Relaxed structures: Cr2OTeBr2

In Cr2OTeBr2 at 1 GPa, every Br atom was replaced by Cl or I. Each began in the structure of Cr2OTeBr2, and the atoms and the lattice relaxed at 1 GPa within its symmetry.

Cr2OTeBr2 (Pmmn), at 1 GPa, spin-polarized, relaxed in rVV10:
{"group": "Pmmn", "origin": 2, "cell": {"a": 3.36, "b": 5.348, "c": 14.63}, "sites": [["Br", "2a", 0.25, 0.25, 0.4419], ["Br", "2a", 0.25, 0.25, 0.9195], ["Cr", "2b", 0.25, 0.75, 0.2203], ["Cr", "2b", 0.25, 0.75, 0.6815], ["O", "2a", 0.25, 0.25, 0.711], ["Te", "2a", 0.25, 0.25, 0.1742]]}

Cr2OTeCl2 (Pmmn), at 1 GPa, spin-polarized, relaxed in rVV10:
{"group": "Pmmn", "origin": 2, "cell": {"a": 3.249, "b": 5.35, "c": 13.753}, "sites": [["Cl", "2a", 0.25, 0.25, 0.4514], ["Cl", "2a", 0.25, 0.25, 0.9129], ["Cr", "2b", 0.25, 0.75, 0.2222], ["Cr", "2b", 0.25, 0.75, 0.6672], ["O", "2a", 0.25, 0.25, 0.6998], ["Te", "2a", 0.25, 0.25, 0.1727]]}

Cr2OTeI2 (Pmmn), at 1 GPa, spin-polarized, relaxed in rVV10:
{"group": "Pmmn", "origin": 2, "cell": {"a": 3.858, "b": 3.984, "c": 18.281}, "sites": [["Cr", "2b", 0.25, 0.75, 0.3022], ["Cr", "2b", 0.25, 0.75, 0.6934], ["I", "2a", 0.25, 0.25, 0.4238], ["I", "2a", 0.25, 0.25, 0.9275], ["O", "2a", 0.25, 0.25, 0.6833], ["Te", "2a", 0.25, 0.25, 0.2009]]}
